Ba2La2SiGe3 (Cm)

This crystal was modelled from BaLaSi2 (Cmcm) by replacing 75% of the Si by Ge in an ordered pattern.

How was it computed?
We optimised the atoms and lattice with plane-wave r2SCAN in our DFT code, keeping the symmetry. For comparison we relaxed it with the hybrid HSE06 (our DFT code), PBEsol (our DFT code) and the machine-learned potential MACE-MPA-0.

Computing times, on virtual CPUs of a shared AMD EPYC server
Method | k-points | One run
r2SCAN (our DFT code) | 8×8×5 | 3.3 min on 1 CPU
r2SCAN (VASP) | 8×8×5 | not given
PBEsol (our DFT code) | 8×8×5 | 2.1 min on 1 CPU
MS-B86bl (VASP) | 8×8×5 | not given
HSE06 (our DFT code) | 7×7×4 | 2.1 min on 6 CPUs
MACE-MPA-0 | n/a | under 1 s on 1 CPU
One run is the wall time to compute the 8-atom cell from scratch, at fixed geometry with those k-points, plus any analysis of its bands, orbitals and charges, which differs between methods.

HSE06 tends to make a metal's bands too wide and its moments too large, so a GGA is often nearer to measurement. The density of states is a broadened average over interpolated bands, and can be 20% or more from the value at the Fermi level itself.

Where are the atoms?
The crystal is monoclinic, Cm (No. 8), with a = 14.961 Å, b = 4.696 Å, c = 6.831 Å, β = 90.3°. Its sites are Ge 2a (0.5811, 0, 0.058), 2a (0.4163, 0, 0.566), 2a (0.5828, 0, 0.439); Si 2a (0.4203, 0, 0.936); Ba 2a (0.7767, 0, 0.754), 2a (0.2240, 0, 0.250); La 2a (0.0437, 0, 0.749), 2a (0.9550, 0, 0.249).

What does the calculation predict?
Method | Formation energy (eV/atom) | Volume per atom (Å³) | Bulk modulus (GPa) | Density of states within 0.4 eV of E_F (states/eV per atom)
r2SCAN | −0.773 | 29.99 | n/a | 0.65
HSE06 | −0.753 | 29.87 | n/a | 0.56
PBEsol | −0.730 | 28.65 | n/a | 0.67
MACE-MPA-0 | −0.676 | 29.91 | 36 | n/a

It has no band gap in r2SCAN. It has none in HSE06 either. r2SCAN-L in the program VASP has no result, as it failed a test of convergence.

What is known of its stability?
At 0 K, MACE-MPA-0 finds no imaginary vibration in a supercell of 64 atoms. Its r2SCAN energy of mixing from BaLaSi2 and BaLaGe2 in the Cmcm structure is +4 meV/atom.